Relaxed structures: PbO2

In PbO2, one O atom in 16 was replaced by H or P. All runs used one cell of 24 atoms, in which the atoms and the lattice relaxed.

PbO2 (P42/mnm), relaxed in TM (VASP):
{"group": "P4_2/mnm", "cell": {"a": 4.997, "c": 3.45}, "sites": [["O", "4g", 0.1925, 0.1925, 0.5], ["Pb", "2a", 0, 0, 0]]}

PbO2 (P42/mnm), relaxed in LDA (SIESTA):
{"group": "P4_2/mnm", "cell": {"a": 4.955, "c": 3.448}, "sites": [["O", "4g", 0.1915, 0.1915, 0.5], ["Pb", "2a", 0, 0, 0]]}

H substituting for O in PbO2 (P42/mnm), 1 in 16, relaxed in r2SCAN (VASP):
{"group": "Imm2", "cell": {"a": 7.035, "b": 13.894, "c": 7.068}, "sites": [["H", "2a", 0, 0, 0.7245], ["O", "2a", 0, 0, 0.3125], ["O", "2b", 0, 0.5, 0.3065], ["O", "2b", 0, 0.5, 0.6947], ["O", "4d", 0, 0.2486, 0.6884], ["O", "4d", 0, 0.2562, 0.3], ["O", "8e", 0.1924, 0.1251, 0.0109], ["O", "8e", 0.1957, 0.3758, 0.0002], ["Pb", "2a", 0, 0, 0.9949], ["Pb", "2b", 0, 0.5, 0.9999], ["Pb", "4d", 0, 0.1321, 0.477], ["Pb", "4d", 0, 0.25, 0.9941], ["Pb", "4d", 0, 0.377, 0.5017]]}

H substituting for O in PbO2 (P42/mnm), 1 in 16, relaxed in PBEsol (VASP):
{"group": "Imm2", "cell": {"a": 7.039, "b": 13.868, "c": 7.07}, "sites": [["H", "2a", 0, 0, 0.2801], ["O", "2a", 0, 0, 0.6878], ["O", "2b", 0, 0.5, 0.306], ["O", "2b", 0, 0.5, 0.6934], ["O", "4d", 0, 0.2486, 0.3119], ["O", "4d", 0, 0.2558, 0.6994], ["O", "8e", 0.192, 0.125, 0.9886], ["O", "8e", 0.1952, 0.3757, 0.999], ["Pb", "2a", 0, 0, 0.0062], ["Pb", "2b", 0, 0.5, 0.0005], ["Pb", "4d", 0, 0.1316, 0.5221], ["Pb", "4d", 0, 0.25, 0.0057], ["Pb", "4d", 0, 0.3769, 0.4988]]}

H substituting for O in PbO2 (P42/mnm), 1 in 16, relaxed in TM (VASP):
{"group": "Imm2", "cell": {"a": 7.028, "b": 14.035, "c": 7.071}, "sites": [["H", "2a", 0, 0, 0.2773], ["O", "2a", 0, 0, 0.69], ["O", "2b", 0, 0.5, 0.3045], ["O", "2b", 0, 0.5, 0.6918], ["O", "4d", 0, 0.2477, 0.3137], ["O", "4d", 0, 0.258, 0.7012], ["O", "8e", 0.1915, 0.1251, 0.9832], ["O", "8e", 0.1955, 0.3759, 0.9992], ["Pb", "2a", 0, 0, 0.0092], ["Pb", "2b", 0, 0.5, 0.9989], ["Pb", "4d", 0, 0.1326, 0.53], ["Pb", "4d", 0, 0.25, 0.008], ["Pb", "4d", 0, 0.3771, 0.4965]]}

H substituting for O in PbO2 (P42/mnm), 1 in 16, relaxed in LDA (SIESTA):
{"group": "Imm2", "cell": {"a": 6.966, "b": 14.013, "c": 7.014}, "sites": [["H", "2a", 0, 0, 0.7183], ["O", "2a", 0, 0, 0.3091], ["O", "2b", 0, 0.5, 0.3087], ["O", "2b", 0, 0.5, 0.6936], ["O", "4d", 0, 0.2474, 0.6839], ["O", "4d", 0, 0.2584, 0.2985], ["O", "8e", 0.1904, 0.1252, 0.0226], ["O", "8e", 0.1943, 0.3758, 0.0018], ["Pb", "2a", 0, 0, 0.9879], ["Pb", "2b", 0, 0.5, 0.9997], ["Pb", "4d", 0, 0.1324, 0.4667], ["Pb", "4d", 0, 0.25, 0.9905], ["Pb", "4d", 0, 0.377, 0.5029]]}
